FeMnB (Ima2)

This crystal was built from FeCoB (Ima2; itself made from Fe2B by substitution) by replacing Co by Mn.

VASP relaxed the cell in PBEsol, with PBE PAW potentials (B, Mn_pv, Fe), a 520 eV cutoff, Gaussian smearing of 0.1 eV. A copy was also relaxed with the machine-learned potential PET-OMat-S.

Computing times, on virtual CPUs of a shared server
Method | k-points | One run
PBEsol (VASP) | 12×12×12 | 2.6 min on 8 CPUs
PET-OMat-S | n/a | under 1 s on 1 CPU
One run is the wall time to compute the 6-atom cell from scratch, at fixed geometry with those k-points, plus any analysis of its bands, orbitals and charges, which differs between methods.

The density of states is a broadened average over interpolated bands, and can be 20% or more from the value at the Fermi level itself. The formation energy's elemental references include antiferromagnetic fcc Mn. Bulk FeMnB was computed with parallel spins. At its relaxed geometry under PBEsol, one antiparallel start ends about 20 meV per magnetic atom higher, and no other order was tried.

The crystal is orthorhombic (Ima2). Its primitive cell in POSCAR format:
FeMnB
1.0
-2.0466 2.4902 2.4889
2.0466 -2.4902 2.4889
2.0466 2.4902 -2.4889
B Fe Mn
2 2 2
Direct
0.2482 0.7482 0.5
0.2482 0.2482 0
0.0743 0.1623 0.412
0.7503 0.6623 0.588
0.7494 0.3395 0.9099
0.4296 0.8395 0.0901

At 0 K, PET-OMat-S finds no imaginary vibration in a supercell of 48 atoms.

Property | PBEsol | PET-OMat-S
Formation energy (eV/atom) | −0.401 | −0.338
Spin moment per atom (μB) | 0.43 | n/a
Volume per atom (Å³) | 8.46 | 8.83
Bulk modulus (GPa) | n/a | 166
Density of states at E_F (states/eV per atom) | 1.11 | n/a

It has no band gap in PBEsol, and the states at the Fermi level are mainly Mn d and Fe d.